WMo3SeSTe6 (Pm)

This crystal was built from WMo3Se2Te6 (Pm; itself made from MoTe2 by substitution) by replacing 50% of the Se by S in an ordered pattern.

Structure relaxed by rev-vdW-DF2 in the program VASP. Also run on that structure: G0W0@PBE (VASP), SCAN (GPAW) and the hybrid HSE03 (VASP).

Computing times, on virtual CPUs of a shared server
Method | k-points | One run
rev-vdW-DF2 (VASP) | 4×7×2 | not given
SCAN (GPAW) | 4×7×2 | 7.9 min on 8 CPUs
HSE03 (VASP) | 2×4×1 | not given
G0W0@PBE (VASP) | 2×3×1 | not given
One run is the wall time to compute the 12-atom cell from scratch, at fixed geometry with those k-points, plus any analysis of its bands, orbitals and charges, which differs between methods.

The G0W0@PBE gap is rough, as its k-mesh is coarse. The HSE03 k-mesh misses a band edge, which was reached by a step of 0.28 eV along the rev-vdW-DF2 bands. Spin-orbit coupling is left out of the properties listed below, though the crystal holds Te and W. The formation energy's elemental references include the S8 molecule.

The crystal is monoclinic, Pm (No. 6), with a = 5.979 Å, b = 3.460 Å, c = 13.874 Å, β = 90.0°. Its sites are S 1b (0.828, 1/2, 0.1394); Se 1a (0.671, 0, 0.6296); Mo 1b (0.832, 1/2, 0.7461), 1a (0.675, 0, 0.2450), 1a (0.345, 0, 0.7473); Te 1b (0.172, 1/2, 0.6152), 1b (0.825, 1/2, 0.3838), 1b (0.169, 1/2, 0.8779), 1a (0.330, 0, 0.1134), 1a (0.331, 0, 0.3747), 1a (0.675, 0, 0.8828); W 1b (0.148, 1/2, 0.2446).

Band gap (eV): rev-vdW-DF2 gives 0.66, G0W0@PBE gives 0.89, SCAN gives 0.81, HSE03 gives 0.97
Formation energy (eV/atom): rev-vdW-DF2 gives −0.343
Volume per atom (Å³): rev-vdW-DF2 gives 23.92
Harmonic-mean hole mass (m_e): rev-vdW-DF2 gives 1.74, SCAN gives 1.78

In rev-vdW-DF2 the gap is indirect. In Quantum ESPRESSO, rev-vdW-DF2 gives a harmonic-mean hole mass of 1.57 m_e.